MgZr2Pt9 (P4/mmm)

MgZr2Pt9 was modelled from MgTi2Pt9 (P4/mmm) by replacing Ti by Zr.

Structure relaxed by PBEsol in our DFT code. Relaxed separately: the hybrid HSE06 (our DFT code), the machine-learned potential SevenNet-l3i5 and the hybrid HISS (our DFT code).

Computing times, on virtual CPUs of a shared AMD EPYC server
Method | k-points | One run
PBEsol (our DFT code) | 8×8×3 | 38 s on 1 CPU
r2SCAN (VASP) | 8×8×3 | not given
HSE06 (our DFT code) | 8×8×3 | 50 s on 8 CPUs
HISS (our DFT code) | 8×8×3 | 45 s on 8 CPUs
SevenNet-l3i5 | n/a | under 1 s on 1 CPU
One run is the wall time to compute the 12-atom cell from scratch, at fixed geometry with those k-points, plus any analysis of its bands, orbitals and charges, which differs between methods.

HSE06 tends to make a metal's bands too wide and its moments too large, so a GGA is often nearer to measurement. HISS tends to make a metal's bands too wide and its moments too large, so a GGA is often nearer to measurement. HISS is a doubly range-separated hybrid on PBE, with exact exchange only at middle range. The density of states is a broadened average over interpolated bands, and can be 20% or more from the value at the Fermi level itself.

data_MgZr2Pt9
_symmetry_space_group_name_H-M 'P4/mmm'
_symmetry_Int_Tables_number 123
_cell_length_a 3.976
_cell_length_b 3.976
_cell_length_c 11.85
_cell_angle_alpha 90
_cell_angle_beta 90
_cell_angle_gamma 90
loop_
_atom_site_label
_atom_site_fract_x
_atom_site_fract_y
_atom_site_fract_z
Mg1 0 0 0
Zr1 0 0 0.3277
Pt1 0.5 0.5 0
Pt2 0 0.5 0.5
Pt3 0.5 0.5 0.3325
Pt4 0 0.5 0.1644

Property | PBEsol | HSE06 | SevenNet-l3i5 | HISS
Formation energy (eV/atom) | −0.928 | −1.077 | −0.898 | n/a
Volume per atom (Å³) | 15.61 | 15.75 | 16.37 | 15.63
Bulk modulus (GPa) | n/a | n/a | 204 | n/a
Density of states within 0.4 eV of E_F (states/eV per atom) | 0.52 | 0.43 | n/a | 0.40
Highest phonon at Γ (cm⁻¹) | 289 | n/a | 263 | n/a

It has no band gap in PBEsol, and the states at the Fermi level are mainly Pt d. It has none in HSE06 or HISS either. The force field EAM disagrees on the bulk modulus, giving 127 GPa.

At 0 K, PBEsol finds no imaginary vibration at the zone centre.